Crystal record: Cu2CoMnO4 (I-4m2)

This crystal was derived from Li2CoMnO4 (I-4m2) by replacing Li by Cu.

How was it computed?
We optimised the atoms and lattice with plane-wave PBEsol in VASP, keeping the symmetry. For comparison we relaxed it with the machine-learned potential PET-OMat-S.

Computing times, on virtual CPUs of a shared server
Method | k-points | One run
PBEsol (VASP) | 12×12×12 | 2.4 min on 12 CPUs
PET-OMat-S | n/a | under 1 s on 1 CPU
One run is the wall time to compute the 8-atom cell from scratch, at fixed geometry with those k-points, plus any analysis of its bands, orbitals and charges, which differs between methods.

The density of states is a broadened average over interpolated bands, and can be 20% or more from the value at the Fermi level itself. PBEsol often misses the gap of magnetic compounds like this one. The formation energy's elemental references include antiferromagnetic fcc Mn. The spins were started parallel, and another order may lie lower.

Where are the atoms?
data_Cu2CoMnO4
_symmetry_space_group_name_H-M 'I-4m2'
_symmetry_Int_Tables_number 119
_cell_length_a 4.058
_cell_length_b 4.058
_cell_length_c 9.096
_cell_angle_alpha 90
_cell_angle_beta 90
_cell_angle_gamma 90
loop_
_atom_site_label
_atom_site_fract_x
_atom_site_fract_y
_atom_site_fract_z
Cu1 0.5 0 0.25
Cu2 0 0 0.5
O1 0 0.5 0.0374
O2 0 0 0.2166
Mn1 0 0 0
Co1 0 0.5 0.25

What does the calculation predict?
Property | PBEsol | PET-OMat-S
Formation energy (eV/atom) | −0.838 | n/a
Spin moment per atom (μB) | 0.57 | n/a
Volume per atom (Å³) | 9.36 | 10.49
Bulk modulus (GPa) | n/a | 123
Density of states at E_F (states/eV per atom) | 0.43 | n/a

It has no band gap in PBEsol. Local-orbital PW91 in the program SIESTA disagrees on the density of states at E_F, giving 0.79 states/eV per atom.

What is known of its stability?
At 0 K, PET-OMat-S finds it unstable, with imaginary vibration in a supercell of 64 atoms (down to 102i cm⁻¹).